Relaxed structures: BaBO3

Hydrostatic pressure was applied to BaBO3. The atoms and the lattice relaxed at each pressure.

BaBO3 (P1), relaxed in r2SCAN (our DFT code):
10
Lattice="3.9146 -0.0361 -0.0328 0.2577 5.4025 0.0073 1.7117 2.4847 7.4233" pbc="T T T"
Ba 3.842 5.329 -0.003
O 1.681 3.234 0.482
B 1.589 2.438 1.624
O 2.047 1.199 1.733
O 4.088 4.18 2.447
O 0.932 2.985 2.747
Ba 2.12 5.17 3.948
O 4.219 6.112 5.733
O 3.251 3.973 6.234
B 3.655 5.212 6.571

BaBO3 (P1), relaxed in OFR2 (VASP):
10
Lattice="3.87 -0.0518 -0.0471 0.2326 5.3585 0.0137 1.6546 2.4682 7.3652" pbc="T T T"
Ba 3.785 5.279 -0.006
O 1.642 3.227 0.476
B 1.556 2.411 1.619
O 2.022 1.16 1.715
O 3.978 4.133 2.426
O 0.882 2.939 2.755
Ba 2.045 5.122 3.924
O 4.145 6.086 5.659
O 3.192 3.917 6.163
B 3.583 5.174 6.505

BaBO3 (P1), relaxed in HISS (our DFT code):
10
Lattice="3.941 -0.0395 -0.0364 0.2545 5.3785 0.0131 1.7142 2.4805 7.4056" pbc="T T T"
Ba 3.8 5.288 0.005
O 1.681 3.224 0.468
B 1.599 2.452 1.618
O 2.065 1.227 1.735
O 4.158 4.173 2.441
O 0.96 3.025 2.727
Ba 2.175 5.158 3.933
O 4.265 6.007 5.715
O 3.191 3.947 6.251
B 3.649 5.166 6.562

BaBO3 (P1), relaxed in HSE06 (our DFT code):
10
Lattice="3.9768 -0.0345 -0.0333 0.2639 5.3832 0.0198 1.7392 2.4937 7.4311" pbc="T T T"
Ba 3.819 5.292 0.009
O 1.691 3.235 0.469
B 1.627 2.463 1.627
O 2.118 1.244 1.756
O 4.214 4.207 2.458
O 0.984 3.033 2.744
Ba 2.207 5.163 3.949
O 4.315 6.01 5.735
O 3.212 3.952 6.283
B 3.684 5.175 6.587

BaBO3 (P1), at 1.5 GPa, relaxed in r2SCAN (our DFT code) (doubtful: two programs disagree under PBEsol):
10
Lattice="3.7573 -0.0494 0.0421 0.2317 5.4328 0.0394 1.7789 2.5324 7.325" pbc="T T T"
O 1.575 3.185 0.54
O 1.95 1.134 1.747
B 1.502 2.381 1.67
O 3.861 4.117 2.502
O 0.833 2.93 2.778
Ba 1.951 5.147 3.993
O 3.994 6.42 5.74
O 3.59 4.09 6.08
B 3.686 5.361 6.518
Ba 5.653 7.906 7.388

BaBO3 (P1), at 1.5 GPa, relaxed in PBEsol (our DFT code) (doubtful: two programs disagree under PBEsol):
10
Lattice="3.816 -0.0638 -0.0339 0.2127 5.3329 0.019 1.6481 2.4579 7.3015" pbc="T T T"
Ba 3.743 5.251 0.011
O 1.606 3.196 0.481
B 1.526 2.389 1.618
O 1.992 1.147 1.713
O 3.899 4.066 2.421
O 0.841 2.914 2.735
Ba 1.994 5.079 3.907
O 4.072 6.096 5.62
O 3.211 3.905 6.097
B 3.55 5.164 6.454

BaBO3 (P1), at 1.5 GPa, relaxed in OFR2 (VASP):
10
Lattice="3.7135 -0.0728 0.0351 0.1944 5.3837 0.0452 1.729 2.5077 7.271" pbc="T T T"
O 1.535 3.172 0.538
O 1.937 1.094 1.734
B 1.475 2.349 1.671
O 3.752 4.056 2.486
O 0.784 2.881 2.79
Ba 1.877 5.091 3.975
O 3.901 6.377 5.666
O 3.526 4.022 6.018
B 3.606 5.308 6.458
Ba 5.526 7.812 7.335

BaBO3 (P1), at 1.5 GPa, relaxed in HISS (our DFT code):
10
Lattice="3.8612 -0.0482 -0.0332 0.2383 5.3575 0.0122 1.681 2.467 7.3408" pbc="T T T"
Ba 3.779 5.276 0.004
O 1.651 3.202 0.479
B 1.554 2.414 1.615
O 2 1.18 1.707
O 4.019 4.104 2.429
O 0.901 2.969 2.721
Ba 2.082 5.132 3.911
O 4.149 6.064 5.665
O 3.202 3.941 6.159
B 3.594 5.172 6.5

BaBO3 (P1), at 1.5 GPa, relaxed in HSE06 (our DFT code):
10
Lattice="3.8986 -0.0479 -0.0362 0.241 5.356 0.0136 1.6929 2.4684 7.3593" pbc="T T T"
Ba 3.792 5.273 0.001
O 1.656 3.21 0.474
B 1.573 2.421 1.616
O 2.041 1.191 1.72
O 4.067 4.125 2.436
O 0.917 2.97 2.732
Ba 2.109 5.128 3.917
O 4.198 6.042 5.674
O 3.203 3.929 6.18
B 3.618 5.162 6.513

BaBO3 (P1), at 3 GPa, relaxed in r2SCAN (our DFT code):
10
Lattice="3.7084 -0.0887 0.0517 0.1701 5.3774 0.0502 1.7469 2.5026 7.283" pbc="T T T"
O 1.508 3.139 0.544
O 1.942 1.103 1.744
B 1.467 2.339 1.678
O 3.737 3.996 2.51
O 0.78 2.866 2.783
Ba 1.866 5.087 3.989
O 3.856 6.372 5.704
O 3.569 4.031 6.039
B 3.6 5.302 6.484
Ba 5.361 2.411 7.314

BaBO3 (P1), at 3 GPa, relaxed in PBEsol (our DFT code):
10
Lattice="3.6765 -0.0972 0.0449 0.1554 5.341 0.046 1.713 2.4769 7.2243" pbc="T T T"
O 1.486 3.13 0.533
O 1.925 1.084 1.736
B 1.448 2.325 1.668
O 3.681 3.965 2.483
O 0.747 2.851 2.769
Ba 1.835 5.035 3.958
O 3.82 6.317 5.63
O 3.51 3.972 5.979
B 3.55 5.251 6.418
Ba 5.444 7.718 7.302

BaBO3 (P1), at 3 GPa, relaxed in OFR2 (VASP):
10
Lattice="3.6724 -0.1089 0.0434 0.1378 5.3278 0.053 1.7001 2.4749 7.2296" pbc="T T T"
O 1.474 3.127 0.541
O 1.938 1.066 1.731
B 1.449 2.31 1.679
O 3.641 3.937 2.49
O 0.738 2.817 2.793
Ba 1.801 5.032 3.967
O 3.77 6.324 5.628
O 3.507 3.96 5.978
B 3.526 5.245 6.422
Ba 5.28 2.364 7.254

BaBO3 (P1), at 3 GPa, relaxed in HISS (our DFT code):
10
Lattice="3.7101 -0.0619 0.0482 0.2095 5.391 0.0465 1.7597 2.5166 7.2571" pbc="T T T"
O 1.552 3.156 0.542
O 1.913 1.119 1.728
B 1.475 2.36 1.667
O 3.803 4.044 2.498
O 0.808 2.917 2.757
Ba 1.919 5.11 3.966
O 3.924 6.373 5.686
O 3.552 4.062 6.026
B 3.633 5.323 6.465
Ba 5.568 7.835 7.333

BaBO3 (P1), at 3 GPa, relaxed in HSE06 (our DFT code):
10
Lattice="3.7381 -0.0482 0.041 0.2307 5.4037 0.0433 1.7679 2.5247 7.2677" pbc="T T T"
O 1.575 3.176 0.538
O 1.93 1.126 1.73
B 1.492 2.371 1.662
O 3.85 4.09 2.494
O 0.825 2.924 2.762
Ba 1.948 5.123 3.964
O 3.986 6.387 5.687
O 3.555 4.072 6.032
B 3.666 5.338 6.467
Ba 5.613 7.871 7.333

BaBO3 (P1), at 4.5 GPa, relaxed in r2SCAN (our DFT code):
10
Lattice="3.6696 -0.1222 0.056 0.1212 5.3243 0.0576 1.7162 2.4745 7.2469" pbc="T T T"
O 1.458 3.1 0.546
O 1.942 1.079 1.739
B 1.444 2.305 1.683
O 3.636 3.888 2.512
O 0.74 2.81 2.785
Ba 1.8 5.033 3.98
O 3.741 6.317 5.668
O 3.536 3.974 6.006
B 3.524 5.243 6.452
Ba 5.301 2.353 7.282

BaBO3 (P1), at 4.5 GPa, relaxed in PBEsol (our DFT code):
10
Lattice="3.6354 -0.1353 0.0506 0.0998 5.2857 0.0513 1.6805 2.4426 7.1872" pbc="T T T"
O 1.428 3.087 0.533
O 1.926 1.058 1.731
B 1.424 2.288 1.674
O 3.568 3.843 2.484
O 0.703 2.789 2.771
Ba 1.761 4.977 3.947
O 3.691 6.256 5.592
O 3.48 3.908 5.944
B 3.467 5.184 6.385
Ba 5.229 2.31 7.224

BaBO3 (P1), at 4.5 GPa, relaxed in OFR2 (VASP):
10
Lattice="3.6355 -0.1423 0.0449 0.089 5.2734 0.0585 1.6645 2.4435 7.1927" pbc="T T T"
O 1.419 3.086 0.54
O 1.942 1.043 1.724
B 1.43 2.277 1.683
O 3.537 3.822 2.486
O 0.701 2.759 2.796
Ba 1.732 4.978 3.953
O 3.654 6.264 5.59
O 3.467 3.9 5.942
B 3.445 5.183 6.388
Ba 5.218 2.306 7.218

BaBO3 (P1), at 4.5 GPa, relaxed in HISS (our DFT code):
10
Lattice="3.6666 -0.0988 0.0573 0.1557 5.3409 0.0554 1.734 2.4904 7.2219" pbc="T T T"
O 1.494 3.115 0.545
O 1.909 1.092 1.727
B 1.447 2.323 1.674
O 3.693 3.935 2.505
O 0.763 2.861 2.761
Ba 1.846 5.055 3.963
O 3.8 6.328 5.655
O 3.537 4.009 5.994
B 3.559 5.269 6.436
Ba 5.462 7.725 7.314

BaBO3 (P1), at 4.5 GPa, relaxed in HSE06 (our DFT code):
10
Lattice="3.6904 -0.0857 0.0519 0.1758 5.3544 0.053 1.7435 2.4995 7.2286" pbc="T T T"
O 1.513 3.134 0.543
O 1.923 1.097 1.729
B 1.459 2.332 1.671
O 3.736 3.98 2.502
O 0.777 2.867 2.767
Ba 1.871 5.067 3.963
O 3.856 6.348 5.654
O 3.548 4.021 5.994
B 3.592 5.287 6.436
Ba 5.333 2.409 7.258
